Relaxed structures: MgCd5Te6

In MgCd5Te6, one Te atom in 12 (next to 4 Cd) was replaced by P or Sb. All runs used one cell of 24 atoms, in which the atoms and the lattice relaxed.

P substituting for Te (next to 4 Cd) in MgCd5Te6 (P2), 1 in 12, relaxed in r2SCAN:
24
Lattice="6.4873 0.0015 6.4879 -6.4873 -0.0015 6.4879 3.2414 -9.7045 0" pbc="T T T"
P 1.621 -4.852 1.621
Cd 3.074 -6.307 3.073
Cd 0.168 -3.397 3.073
Cd 6.474 -9.683 3.262
Cd -3.233 -0.022 3.262
Te 1.658 -8.07 4.849
Te 1.583 -1.634 4.849
Te 4.865 -4.917 4.862
Te -1.623 -4.787 4.862
Cd -0.027 -6.467 6.463
Cd 3.269 -3.238 6.463
Mg 0 0 6.47
Cd 6.649 -6.31 6.66
Cd -3.408 -3.395 6.66
Te -1.673 -8.071 8.112
Te 4.889 -8.1 8.074
Te 1.621 -4.852 8.115
Te -1.647 -1.604 8.074
Te 4.914 -1.633 8.112
Cd 3.277 -6.483 9.749
Cd -0.035 -3.221 9.749
Te 1.618 -8.069 11.404
Te 1.623 -1.636 11.404
Mg 0 0 12.972

P substituting for Te (next to 4 Cd) in MgCd5Te6 (P2), 1 in 12, relaxed in PBEsol:
24
Lattice="6.4319 0.0026 6.4326 -6.4319 -0.0026 6.4326 3.212 -9.5935 0" pbc="T T T"
P 1.606 -4.797 1.606
Cd 3.049 -6.233 3.049
Cd 0.163 -3.361 3.049
Cd 6.418 -9.572 3.236
Cd -3.206 -0.022 3.236
Te 1.637 -7.969 4.801
Te 4.822 -4.867 4.822
Te -1.61 -4.726 4.822
Te 1.575 -1.625 4.801
Cd -0.03 -6.391 6.406
Cd 3.242 -3.203 6.406
Mg 0 0 6.42
Cd 6.589 -6.235 6.6
Cd -3.377 -3.358 6.6
Te 4.855 -7.996 8.013
Te 1.606 -4.797 8.042
Te -1.643 -1.597 8.013
Te -1.653 -7.971 8.053
Te 4.865 -1.623 8.053
Cd 3.249 -6.402 9.666
Cd -0.037 -3.192 9.666
Te 1.595 -7.965 11.298
Te 1.617 -1.629 11.298
Mg 0 0 12.86

Sb substituting for Te (next to 4 Cd) in MgCd5Te6 (P2), 1 in 12, relaxed in r2SCAN:
24
Lattice="6.5053 -0.0006 6.5024 -6.5053 0.0006 6.5024 3.2536 -9.9147 0" pbc="T T T"
Sb 1.627 -4.957 1.632
Cd 3.201 -6.63 3.196
Cd 0.052 -3.285 3.196
Te 1.643 -8.292 4.91
Te 4.874 -4.989 4.873
Te -1.621 -4.926 4.873
Te 1.611 -1.623 4.91
Cd -0.012 -6.606 6.497
Cd 6.558 -6.614 6.545
Cd -3.304 -3.301 6.545
Cd 3.266 -3.308 6.497
Mg 0 0 6.515
Te -1.629 -8.301 8.114
Te 4.852 -8.272 8.109
Te 1.627 -4.957 8.13
Te -1.598 -1.642 8.109
Te 4.882 -1.614 8.114
Cd 6.496 -9.889 9.752
Cd 3.261 -6.604 9.766
Cd -0.007 -3.311 9.766
Cd -3.242 -0.025 9.752
Te 1.641 -8.286 11.384
Te 1.612 -1.629 11.384
Mg 0 0 12.995

Sb substituting for Te (next to 4 Cd) in MgCd5Te6 (P2), 1 in 12, relaxed in PBEsol:
24
Lattice="6.4512 -0.0003 6.4474 -6.4512 0.0003 6.4474 3.226 -9.7983 0" pbc="T T T"
Sb 1.613 -4.899 1.615
Cd 3.177 -6.545 3.173
Cd 0.049 -3.254 3.173
Te -1.607 -4.868 4.834
Te 4.833 -4.93 4.834
Te 1.621 -8.186 4.86
Te 1.605 -1.613 4.86
Cd -0.014 -6.527 6.442
Cd 3.24 -3.271 6.442
Cd 6.5 -6.53 6.484
Cd -3.274 -3.268 6.484
Mg 0 0 6.462
Te 4.818 -8.161 8.047
Te -1.592 -1.637 8.047
Te -1.607 -8.194 8.056
Te 1.613 -4.899 8.059
Te 4.833 -1.604 8.056
Cd 6.439 -9.77 9.668
Cd 3.232 -6.521 9.685
Cd -0.006 -3.277 9.685
Cd -3.213 -0.028 9.668
Te 1.618 -8.18 11.28
Te 1.608 -1.619 11.28
Mg 0 0 12.887
